NaTePO5 (P-1)

The starting structure is a calculated one from the Open Quantum Materials Database.

Method
VASP relaxed the cell in r2SCAN, with PBE PAW potentials (O, Na_pv, P, Te), a 520 eV cutoff, Gaussian smearing of 0.02 eV. A copy was also relaxed with the hybrid HSE06 (VASP).

Computing times, on virtual CPUs of a shared Intel Xeon server
Method | k-points | One run
r2SCAN (VASP) | 6×5×4 | not given
SCAN (GPAW) | 6×5×4 | 11 min on 8 CPUs
r2SCAN-L (VASP) | 6×5×4 | not given
HSE06 (VASP) | 2×2×2 | not given
LC-ωPBE (VASP) | 3×3×3 | not given
One run is the wall time to compute the 16-atom cell from scratch, at fixed geometry with those k-points, plus any analysis of its bands, orbitals and charges, which differs between methods. Semilocal runs correct the energies, forces and stresses of HSE06 (VASP) for a coarse k-mesh, and a single run's time leaves them out.

Spin-orbit coupling is left out of the properties listed below, though the crystal holds Te. The formation energy's elemental references include orthorhombic P. Optical values are for the mean permittivity over polarisations, from direct transitions, broadened by 0.1 eV or more, and lack excitons, local fields and phonons. They have a k-mesh of their own (8×8×6), which can leave them a few per cent off. For HSE06 they come from its own bands, often on a coarser mesh. The onset of absorption is not the band gap. In tests on known crystals, it was typically 23% too low in PBEsol and 8% too low in r2SCAN, but 9% too high with the hybrid HSE06. The HSE06 k-mesh is coarse, which can put its gap about 0.1 eV off.

Properties
Property | Method and value
Band gap (eV) | r2SCAN gives 4.26, HSE06 gives 5.23
Formation energy (eV/atom) | r2SCAN gives −1.996, HSE06 gives −1.900
Volume per atom (Å³) | r2SCAN gives 13.14, HSE06 gives 13.72
Onset of strong absorption (10 per μm), in eV | r2SCAN gives 4.80, HSE06 gives 5.75

In r2SCAN the gap is indirect; the valence edge is mainly O p; the conduction edge is mainly Te p and O p. LC-ωPBE typically makes a semiconductor's gap 4.5 eV too wide. The hybrid LC-ωPBE in the program VASP disagrees on the band gap, giving 10.32 eV.

Experiment
The measured band gap is 3.83 eV at 298 K (quoted by Dudarev, 2023), while HSE06 gives 5.23 eV.

Stability
At 0 K, the machine-learned potential MACE-MPA-0 finds no imaginary vibration in a supercell of 64 atoms.

Structure
The crystal is triclinic (P-1). Its primitive cell in POSCAR format:
NaTePO5
1.0
5.6082 0.026 -0.0615
-2.2109 6.1325 0.0126
-1.8362 -2.3193 6.1264
O Na P Te
10 2 2 2
Direct
0.0414 0.6431 0.2399
0.9586 0.3569 0.7601
0.0511 0.212 0.4248
0.9489 0.788 0.5752
0.2605 0.9326 0.9795
0.7395 0.0674 0.0205
0.3738 0.6103 0.7009
0.6262 0.3897 0.2991
0.377 0.2757 0.8011
0.623 0.7243 0.1989
0.1745 0.3576 0.1226
0.8255 0.6424 0.8774
0.1775 0.3631 0.6744
0.8225 0.6369 0.3256
0.382 0.945 0.7444
0.618 0.055 0.2556